Relaxed structures: WPd3Cu2

Films of WPd3Cu2 with (110) faces were cut to different thicknesses. Each has the bulk's composition, and bare surfaces. The in-plane lattice was held at the bulk's, and all atoms relaxed.

The (110) surface of WPd3Cu2 (P4/mmm), 3.9 Å film, relaxed in r2SCAN:
12
Lattice="10.7821 0 0 0 3.9257 0 0 0 14.9565" pbc="T T F"
Pd 1.909 0 6.473
Pd 5.391 0 6.455
Pd 8.873 0 6.473
Cu 3.698 1.963 6.62
Cu 7.084 1.963 6.62
W 0 1.963 6.676
W 0 0 8.281
Cu 3.698 0 8.337
Cu 7.084 0 8.337
Pd 1.909 1.963 8.483
Pd 5.391 1.963 8.502
Pd 8.873 1.963 8.483

The (110) surface of WPd3Cu2 (P4/mmm), 3.9 Å film, relaxed in PBEsol:
12
Lattice="10.7207 0 0 0 3.9045 0 0 0 14.9565" pbc="T T F"
Pd 1.893 0 6.487
Pd 5.36 0 6.478
Pd 8.827 0 6.487
Cu 3.669 1.952 6.612
Cu 7.052 1.952 6.612
W 0 1.952 6.668
W 0 0 8.288
Cu 3.669 0 8.344
Cu 7.052 0 8.344
Pd 1.893 1.952 8.47
Pd 5.36 1.952 8.478
Pd 8.827 1.952 8.47

The (110) surface of WPd3Cu2 (P4/mmm), 5.9 Å film, relaxed in r2SCAN:
18
Lattice="10.7821 0 0 0 3.9257 0 0 0 16.913" pbc="T T F"
Pd 1.859 0 6.454
Pd 5.391 0 6.464
Pd 8.923 0 6.454
Cu 3.698 1.963 6.545
Cu 7.085 1.963 6.545
W 0 1.963 6.715
W 0 0 8.457
Cu 3.694 0 8.457
Cu 7.088 0 8.457
Pd 1.957 1.963 8.457
Pd 5.391 1.963 8.457
Pd 8.825 1.963 8.457
W 0 1.963 10.198
Pd 5.391 0 10.449
Cu 3.698 1.963 10.368
Cu 7.085 1.963 10.368
Pd 1.859 0 10.459
Pd 8.923 0 10.459

The (110) surface of WPd3Cu2 (P4/mmm), 5.9 Å film, relaxed in PBEsol:
18
Lattice="10.7207 0 0 0 3.9045 0 0 0 16.913" pbc="T T F"
Pd 1.852 0 6.475
Pd 5.36 0 6.491
Pd 8.869 0 6.475
Cu 3.671 1.952 6.558
Cu 7.05 1.952 6.558
W 0 1.952 6.693
W 0 0 8.457
Cu 3.664 0 8.457
Cu 7.056 0 8.457
Pd 1.926 1.952 8.457
Pd 5.36 1.952 8.457
Pd 8.795 1.952 8.457
W 0 1.952 10.22
Pd 1.852 0 10.438
Pd 5.36 0 10.422
Pd 8.869 0 10.438
Cu 3.671 1.952 10.355
Cu 7.05 1.952 10.355

The (110) surface of WPd3Cu2 (P4/mmm), 7.8 Å film, relaxed in r2SCAN:
24
Lattice="10.7821 0 0 0 3.9257 0 0 0 18.8695" pbc="T T F"
Pd 5.391 0 6.412
Pd 1.868 0 6.477
Pd 8.914 0 6.477
Cu 3.693 1.963 6.537
Cu 7.089 1.963 6.537
W 0 1.963 6.724
W 0 0 8.435
Cu 3.721 0 8.382
Cu 7.061 0 8.382
Pd 5.391 1.963 8.442
Pd 1.962 1.963 8.461
Pd 8.82 1.963 8.461
Pd 1.962 0 10.408
Pd 5.391 0 10.428
Pd 8.82 0 10.408
W 0 1.963 10.434
Cu 3.721 1.963 10.488
Cu 7.061 1.963 10.488
W 0 0 12.145
Cu 3.693 0 12.333
Cu 7.089 0 12.333
Pd 1.868 1.963 12.393
Pd 8.914 1.963 12.393
Pd 5.391 1.963 12.457

The (110) surface of WPd3Cu2 (P4/mmm), 7.8 Å film, relaxed in PBEsol:
24
Lattice="10.7207 0 0 0 3.9045 0 0 0 18.8695" pbc="T T F"
Pd 1.862 0 6.499
Pd 5.36 0 6.458
Pd 8.859 0 6.499
Cu 3.667 1.952 6.557
Cu 7.054 1.952 6.557
W 0 1.952 6.703
W 0 0 8.43
Cu 3.687 0 8.405
Cu 7.033 0 8.405
Pd 5.36 1.952 8.449
Pd 1.931 1.952 8.467
Pd 8.79 1.952 8.467
Pd 1.931 0 10.403
Pd 5.36 0 10.42
Pd 8.79 0 10.403
W 0 1.952 10.439
Cu 3.687 1.952 10.465
Cu 7.033 1.952 10.465
W 0 0 12.166
Cu 3.667 0 12.313
Cu 7.054 0 12.313
Pd 1.862 1.952 12.37
Pd 5.36 1.952 12.411
Pd 8.859 1.952 12.37
